Computed properties of ZrTa2Ti3 (P4/mmm)

This crystal was modelled from ZrTa2Nb3 (P4/mmm) by replacing Nb by Ti.

r2SCAN: meta-GGA DFT (our DFT code), gave the structure
HSE06: hybrid DFT (our DFT code), relaxed for itself

Computing times, on virtual CPUs of a shared AMD EPYC server
Method | k-points | One run
r2SCAN (our DFT code) | 12×12×4 | 52 s on 1 CPU
MS1 (VASP) | 12×12×4 | not given
revTPSS (VASP) | 12×12×4 | not given
HSE03 (our DFT code) | 10×10×3 | 36 s on 4 CPUs
HSE06 (our DFT code) | 10×10×3 | 42 s on 4 CPUs
PBEsol+DMFT (w2dynamics) | 12×12×4 | not given
One run is the wall time to compute the 6-atom cell from scratch, at fixed geometry with those k-points, plus any analysis of its bands, orbitals and charges, which differs between methods. DMFT's k-points and times are for primitive cells, which can have fewer atoms, and one run covers its bands and all the iterations of its loop.

The plasma energy is the unscreened one, from the bands' slopes on the Fermi surface, which was sampled on a fine grid of its own, and not on the k-mesh. It is not the plasmon's energy, which is shifted by transitions between bands. Among metals that have been measured, Drude fits to optical data mostly come within 10% of such values for simple and noble metals. They are up to about 40% lower for transition metals and their compounds, and lower still for strongly correlated ones. The mean over directions is a root mean square. Spin-orbit coupling can matter with Ta: in tests on metals with 5d elements, it lowered the plasma energy by 5% typically and 17% at most. The product ρλ of resistivity and mean free path follows from the Fermi surface alone, which was sampled on a fine grid of its own, and not on the k-mesh. It assumes one mean free path λ for all electrons, and gives neither ρ nor λ by itself. The smaller it is, the less resistivity a thin film's or wire's surfaces add. As a guide to real films it is rough: among metals that have been measured, fits to resistivity against thickness match it for some, and are larger for most, at times tenfold. The mean over directions is a harmonic one, and can be far from the value in any one direction: here the values in the basal plane and along c differ by a factor of up to 1.5. Spin-orbit coupling can matter with Ta: in tests on W and Pt, it raised ρλ by 10 to 25%. HSE06 tends to make a metal's bands too wide and its moments too large, so a GGA is often nearer to measurement.

The crystal is tetragonal (P4/mmm). Its primitive cell in extended XYZ format, in Å:
6
Lattice="3.4446 0 0 0 3.4446 0 0 0 9.3503" pbc="T T T"
Zr 0 0 0
Ti 1.722 1.722 4.675
Ti 1.722 1.722 1.837
Ti 1.722 1.722 7.513
Ta 0 0 3.21
Ta 0 0 6.14

At 0 K, PBEsol in our DFT code finds an imaginary vibration in a supercell of 192 atoms, which may only come from too few k-points, though PBEsol in the program VASP finds no imaginary vibration at the zone centre. In r2SCAN it is unstable against its elements.

Formation energy (eV/atom): r2SCAN gives 0.106, HSE06 gives 0.127
Volume per atom (Å³): r2SCAN gives 18.49, HSE06 gives 18.72
Drude plasma energy (mean over directions), in eV: r2SCAN gives 4.44
Resistivity times mean free path, ρλ (mean over directions), in 10⁻¹⁶ Ω m²: r2SCAN gives 7.89

It has no band gap in r2SCAN, and the states at the Fermi level are mainly Ti d and Ta d. It has none in HSE03 or HSE06 either. Dynamical mean-field theory (PBEsol+DMFT in w2dynamics; U = 3.7 eV and J = 0.57 eV on Ti d) describes the paramagnet at 600 K. Such results depend on U and J. The paramagnet is a Fermi liquid. It has a mass enhancement of 1.1 and no large unscreened d moment.